Relaxed structures: NbVGa6

In NbVGa6, every V atom was replaced by Ti, Hf or Ta. Each began in the structure of NbVGa6, and the atoms and the lattice relaxed within its symmetry.

NbHfGa6 (C2/m), held on the lattice of NbVGa6, relaxed in PBEsol (GPAW):
{"group": "C2/m", "cell": {"a": 9.357, "b": 3.741, "c": 7.48, "beta": 113.59}, "sites": [["Ga", "4i", 0.0001, 0.5, 0.2545], ["Ga", "4i", 0.249, 0.5, 0.6235], ["Ga", "4i", 0.2494, 0, 0.8729], ["Hf", "2a", 0, 0, 0], ["Nb", "2c", 0, 0, 0.5]]}
